Relaxed structures: Pt2PdTe6

Films of Pt2PdTe6 were cut with (10-10) or (11-20) faces. Each has the bulk's composition, and bare surfaces. Indices refer to the conventional cell of the ordered crystal (P-31m). On the hexagonal axes of the simpler crystal in which Pd and Pt aren't told apart, (10-10) is of the type {11-20} and (11-20) is of the type {10-10}. The in-plane lattice was held at the bulk's, and all atoms relaxed.

Pt2PdTe6 (P-31m), relaxed in PBEsol:
{"group": "P-31m", "cell": {"a": 7.0, "c": 5.133}, "sites": [["Pd", "1a", 0, 0, 0], ["Pt", "2c", "1/3", "2/3", 0], ["Te", "6k", 0, 0.3352, 0.2629]]}

The (10-10) surface of Pt2PdTe6 (P-31m), 12.1 Å film, relaxed in r2SCAN:
18
Lattice="7.0277 0 0 0 5.3807 0 0 0 23.1274" pbc="T T F"
Te 2.329 1.074 6.411
Te 4.699 4.306 6.411
Pt 0 0 6.793
Pd 3.514 0 8.568
Te 5.854 1.477 8.579
Te 1.174 3.904 8.579
Pt 0 0 10.532
Te 2.32 1.355 10.547
Te 4.707 4.026 10.547
Pt 3.514 0 12.595
Te 5.834 1.355 12.58
Te 1.193 4.026 12.58
Te 2.34 1.477 14.548
Te 4.687 3.904 14.548
Pd 0 0 14.56
Pt 3.514 0 16.335
Te 5.842 1.074 16.717
Te 1.185 4.306 16.717

The (10-10) surface of Pt2PdTe6 (P-31m), 12.1 Å film, relaxed in PBEsol:
18
Lattice="7.0003 0 0 0 5.1337 0 0 0 23.1274" pbc="T T F"
Te 2.292 1.153 6.51
Te 4.708 3.981 6.51
Pt 0 0 6.798
Pd 3.5 0 8.587
Te 5.789 1.457 8.575
Te 1.211 3.677 8.575
Pt 0 0 10.526
Te 2.3 1.34 10.552
Te 4.7 3.793 10.552
Pt 3.5 0 12.602
Te 5.801 1.34 12.576
Te 1.2 3.793 12.576
Pd 0 0 14.541
Te 2.289 1.457 14.552
Te 4.712 3.677 14.552
Pt 3.5 0 16.329
Te 5.792 1.153 16.617
Te 1.208 3.981 16.617

The (11-20) surface of Pt2PdTe6 (P-31m), 10.5 Å film, relaxed in r2SCAN:
27
Lattice="5.3807 0 0 0 12.1723 0 0 0 22.3474" pbc="T T F"
Te 1.583 0 6.634
Te 1.582 4.022 6.628
Te 1.582 8.15 6.628
Pd 0.178 6.086 7.628
Pt 0.182 2.011 7.669
Pt 0.182 10.161 7.669
Te 3.997 0 8.403
Te 4.006 4.045 8.396
Te 4.006 8.128 8.396
Te 1.421 2.055 10.223
Te 1.457 6.086 10.22
Te 1.421 10.117 10.223
Pd 0 0 11.174
Pt 0 4.087 11.174
Pt 0 8.085 11.174
Te 3.96 2.055 12.125
Te 3.923 6.086 12.127
Te 3.96 10.117 12.125
Te 1.384 0 13.945
Te 1.374 4.045 13.951
Te 1.374 8.128 13.951
Pt 5.198 2.011 14.678
Pd 5.203 6.086 14.719
Pt 5.198 10.161 14.678
Te 3.797 0 15.713
Te 3.799 4.022 15.72
Te 3.799 8.15 15.72

The (11-20) surface of Pt2PdTe6 (P-31m), 10.5 Å film, relaxed in PBEsol:
27
Lattice="5.1337 0 0 0 12.1249 0 0 0 22.3474" pbc="T T F"
Te 1.411 0 6.635
Te 1.412 4.019 6.661
Te 1.412 8.106 6.661
Pt 0.058 2.003 7.703
Pd 0.063 6.062 7.696
Pt 0.058 10.121 7.703
Te 3.694 0 8.51
Te 3.725 4.03 8.54
Te 3.725 8.095 8.54
Te 1.393 2.032 10.192
Te 1.41 6.062 10.185
Te 1.393 10.093 10.192
Pd 0 0 11.174
Pt 0 4.059 11.174
Pt 0 8.066 11.174
Te 3.74 2.032 12.156
Te 3.723 6.062 12.162
Te 3.74 10.093 12.156
Te 1.44 0 13.837
Te 1.409 4.03 13.807
Te 1.409 8.095 13.807
Pt 5.076 2.003 14.645
Pt 5.076 10.121 14.645
Pd 5.071 6.062 14.651
Te 3.722 0 15.713
Te 3.722 4.019 15.686
Te 3.722 8.106 15.686
